Computed properties of CoNiF4 (Cmmm)

The starting structure is that of NiF2 (Pnnm), with half of the Ni replaced by Co in one ordered arrangement.

How was it computed?
PBE: plane-wave DFT (GPAW), gave the structure
PBEsol+U: plane-wave DFT (VASP; U = 4 eV on Fe d, U = 4 eV on Co d, U = 5.3 eV on Ni d), at the PBE geometry
SevenNet-0: machine-learned potential, relaxed for itself
LAK: meta-GGA DFT (VASP), at the PBE geometry

Computing times, on virtual CPUs of a shared server
Method | k-points | One run
PBE (GPAW) | 7×7×11 | 1.8 min on 8 CPUs
PBEsol+U (VASP) | 7×7×11 | not given
LAK (VASP) | 7×7×11 | not given
HSE06 (VASP) | 4×4×6 | not given
SevenNet-0 | n/a | under 1 s on 1 CPU
One run is the wall time to compute the 6-atom cell from scratch, at fixed geometry with those k-points, plus any analysis of its bands, orbitals and charges, which differs between methods.

Bulk CoNiF4 was computed with one antiparallel order, which can lower its symmetry. At its relaxed geometry under PBE, the parallel order ends about 435 meV per magnetic atom higher, and no other order was tried.

Where are the atoms?
The crystal is orthorhombic (Cmmm). Its primitive cell in fractional coordinates:
a, b, c = 4.731, 4.731, 3.152 Å; α, β, γ = 90°, 90°, 90.05°
F 0.3044 0.3044 0
F 0.198 0.802 0.5
F 0.6956 0.6956 0
F 0.802 0.198 0.5
Co 0 0 0
Ni 0.5 0.5 0.5

What does the calculation predict?
Property | Method and value
Band gap (eV) | PBE gives 0.56, PBEsol+U gives 3.15, LAK gives 1.87
Formation energy (eV/atom) | PBE gives −1.695
Spin moment per atom (μB) | PBE gives 0.17, PBEsol+U gives 0.17, LAK gives 0.17
Volume per atom (Å³) | PBE gives 11.76, SevenNet-0 gives 11.76
Bulk modulus (GPa) | SevenNet-0 gives 92

In PBE the valence edge is mainly Co d; the conduction edge is mainly Co d. Local-orbital PBE in the program CP2K has no result, as it didn't converge within the allowed steps.

What is known of its stability?
At 0 K, SevenNet-0 finds no imaginary vibration in a supercell of 48 atoms.